Magnetic moments of Dy3CoAlS7 (P63)

The starting structure is Materials Project mp-1191595.

VASP relaxed the atoms and the lattice in PBE, with PBE PAW potentials (Al, S, Co, Dy_3), a 520 eV cutoff, Gaussian smearing of 0.05 eV and 3×3×4 k-points along the computed cell's own vectors. The spins are collinear and spin–orbit coupling is left out, so no moment has an orbital part. An atom's moment is the part within a sphere round it, so the atoms' moments needn't add up to the cell's. In a test, such moments on V to Ni lay typically 0.2 to 0.4 μB from measured ordered moments. In a test, a search of spin orders like the one below ended with antiparallel spins for three in four known antiferromagnets, and with parallel ones for seven in eight ferromagnets.

Computing times, on virtual CPUs of a shared Intel Xeon server
Method | k-points | Work | Runs | Total CPU time
PBE (VASP) | 3×3×4 | 1 cell of 24 atoms, relaxed | 3 | 1.9 h
A total includes any relaxation, mostly from another method's geometry, and further runs for band edges, spin states, other properties or references, whose cells and meshes can differ.

The 4f electrons of Dy are frozen in the core, as in Dy³⁺, so no computed moment includes theirs. By Hund's rules the free ion has 10 μB, from spin and orbit together, and a crystal's field can lower that. The PBE formation energy is against the pure elements, each relaxed by the same method. It includes the fitted corrections of Wang et al. (2021) that the Materials Project uses: −0.503 eV for each S. In a test on known compounds, such values lay typically 0.05 eV per atom from measured enthalpies, and over 0.18 in one case of ten. It doesn't show whether the crystal is stable against other compounds.

The crystal is hexagonal (P63). Its 24-atom cell in fractional coordinates:
a, b, c = 9.511, 9.511, 6.157 Å; α, β, γ = 90°, 90°, 120°
Al 0.6667 0.3333 0.3503
Al 0.3333 0.6667 0.8503
S 0.2237 0.0971 0.1778
S 0.9029 0.1265 0.1778
S 0.8735 0.7763 0.1778
S 0.7763 0.9029 0.6778
S 0.0971 0.8735 0.6778
S 0.1265 0.2237 0.6778
S 0.521 0.4336 0.5031
S 0.5664 0.0874 0.5031
S 0.9126 0.479 0.5031
S 0.479 0.5664 0.0031
S 0.4336 0.9126 0.0031
S 0.0874 0.521 0.0031
S 0.6667 0.3333 0.9871
S 0.3333 0.6667 0.4871
Co 0 0 0.9317
Co 0 0 0.4317
Dy 0.3746 0.1567 0.7752
Dy 0.8433 0.2178 0.7752
Dy 0.7822 0.6254 0.7752
Dy 0.6254 0.8433 0.2752
Dy 0.1567 0.7822 0.2752
Dy 0.2178 0.3746 0.2752

Spin moments in μB, without the 4f electrons of Dy, in the same order of atoms:
PBE: 0.00 0.00 0.01 0.01 0.01 0.01 0.01 0.01 0.00 0.00 0.00 0.00 0.00 0.00 0.00 0.00 0.84 0.84 0.02 0.02 0.02 0.02 0.02 0.02

Net spin moment of the 24-atom cell, without the 4f electrons of Dy: PBE gives 2.00 μB
Formation energy: PBE gives −1.847 eV/atom
Volume: PBE gives 20.10 Å³ per atom

In PBE the state given has parallel spins, and no gap or one of under 0.1 eV. Its spins started with sizes of 4 μB on Co. The crystal was first relaxed from a start with parallel spins, and one other pattern of signs was then tried at that geometry. The first state is the one given. The other had antiparallel spins that cancel, and lay 100 meV per atom of Co above it. An order that wasn't tried may lie lower. The relaxation kept the symmetry of the atoms and their starting spins. Any distortions of under 0.02 Å were then averaged out.